Relaxed structures: SrGa2

In SrGa2, every Sr atom was replaced by Ca or La. Each began in the structure of SrGa2, and the atoms and the lattice relaxed within its symmetry.

SrGa2 (P6/mmm), relaxed in TPSS (VASP):
{"group": "P6/mmm", "cell": {"a": 4.337, "c": 4.739}, "sites": [["Ga", "2d", "1/3", "2/3", 0.5], ["Sr", "1a", 0, 0, 0]]}

SrGa2 (P6/mmm), relaxed in revPBE (SIESTA):
{"group": "P6/mmm", "cell": {"a": 4.431, "c": 4.827}, "sites": [["Ga", "2d", "1/3", "2/3", 0.5], ["Sr", "1a", 0, 0, 0]]}

CaGa2 (P6/mmm), relaxed in r2SCAN (VASP):
{"group": "P6/mmm", "cell": {"a": 4.244, "c": 4.391}, "sites": [["Ca", "1a", 0, 0, 0], ["Ga", "2d", "1/3", "2/3", 0.5]]}

CaGa2 (P6/mmm), relaxed in PBE (Quantum ESPRESSO):
{"group": "P6/mmm", "cell": {"a": 4.312, "c": 4.31}, "sites": [["Ca", "1a", 0, 0, 0], ["Ga", "2d", "1/3", "2/3", 0.5]]}

CaGa2 (P6/mmm), relaxed in LDA (GPAW) (doubtful: it relaxed to a cell whose proportions differ from the given one's by over 8%):
{"group": "P6/mmm", "cell": {"a": 4.308, "c": 3.83}, "sites": [["Ca", "1a", 0, 0, 0], ["Ga", "2d", "1/3", "2/3", 0.5]]}

CaGa2 (P6/mmm), relaxed in TPSS (VASP):
{"group": "P6/mmm", "cell": {"a": 4.278, "c": 4.295}, "sites": [["Ca", "1a", 0, 0, 0], ["Ga", "2d", "1/3", "2/3", 0.5]]}

CaGa2 (P6/mmm), relaxed in revPBE (SIESTA):
{"group": "P6/mmm", "cell": {"a": 4.375, "c": 4.379}, "sites": [["Ca", "1a", 0, 0, 0], ["Ga", "2d", "1/3", "2/3", 0.5]]}

LaGa2 (P6/mmm), relaxed in r2SCAN (VASP):
{"group": "P6/mmm", "cell": {"a": 4.291, "c": 4.491}, "sites": [["Ga", "2d", "1/3", "2/3", 0.5], ["La", "1a", 0, 0, 0]]}

LaGa2 (P6/mmm), relaxed in TPSS (VASP):
{"group": "P6/mmm", "cell": {"a": 4.301, "c": 4.404}, "sites": [["Ga", "2d", "1/3", "2/3", 0.5], ["La", "1a", 0, 0, 0]]}

LaGa2 (P6/mmm), relaxed in revPBE (SIESTA):
{"group": "P6/mmm", "cell": {"a": 4.383, "c": 4.492}, "sites": [["Ga", "2d", "1/3", "2/3", 0.5], ["La", "1a", 0, 0, 0]]}

LaGa2 (P6/mmm), held on the lattice of SrGa2, relaxed in r2SCAN (VASP):
{"group": "P6/mmm", "cell": {"a": 4.316, "c": 4.77}, "sites": [["Ga", "2d", "1/3", "2/3", 0.5], ["La", "1a", 0, 0, 0]]}

LaGa2 (P6/mmm), held on the lattice of SrGa2, relaxed in PBE (Quantum ESPRESSO):
{"group": "P6/mmm", "cell": {"a": 4.366, "c": 4.768}, "sites": [["Ga", "2d", "1/3", "2/3", 0.5], ["La", "1a", 0, 0, 0]]}

LaGa2 (P6/mmm), held on the lattice of SrGa2, relaxed in LDA (GPAW):
{"group": "P6/mmm", "cell": {"a": 4.267, "c": 4.619}, "sites": [["Ga", "2d", "1/3", "2/3", 0.5], ["La", "1a", 0, 0, 0]]}

LaGa2 (P6/mmm), held on the lattice of SrGa2, relaxed in TPSS (VASP):
{"group": "P6/mmm", "cell": {"a": 4.337, "c": 4.739}, "sites": [["Ga", "2d", "1/3", "2/3", 0.5], ["La", "1a", 0, 0, 0]]}

LaGa2 (P6/mmm), held on the lattice of SrGa2, relaxed in revPBE (SIESTA):
{"group": "P6/mmm", "cell": {"a": 4.431, "c": 4.827}, "sites": [["Ga", "2d", "1/3", "2/3", 0.5], ["La", "1a", 0, 0, 0]]}
